Relaxed structures: GeC

The crystal structure of GeC was changed from Cm to rocksalt, wurtzite or WC type. The composition was held, and the atoms and the lattice relaxed within each structure's symmetry.

GeC (Cm), unstable to distortion according to a learned potential, relaxed in PBE (Quantum ESPRESSO):
{"group": "Cm", "cell": {"a": 10.94, "b": 3.237, "c": 8.105, "beta": 119.52}, "sites": [["C", "2a", 0.1136, 0.5, 0.4039], ["C", "2a", 0.2875, 0.5, 0.9868], ["C", "2a", 0.3134, 0.5, 0.193], ["C", "2a", 0.4116, 0, 0.5989], ["C", "2a", 0.4746, 0.5, 0.7147], ["Ge", "2a", 0.1216, 0.5, 0.1673], ["Ge", "2a", 0.1865, 0, 0.8302], ["Ge", "2a", 0.2142, 0, 0.5489], ["Ge", "2a", 0.4146, 0, 0.3508], ["Ge", "2a", 0.4624, 0.5, 0.9555]]}

GeC (P-6m2), unstable to distortion according to a learned potential, relaxed in PBE (Quantum ESPRESSO):
{"group": "P-6m2", "cell": {"a": 3.077, "c": 2.771}, "sites": [["C", "1d", "1/3", "2/3", 0.5], ["Ge", "1a", 0, 0, 0]]}
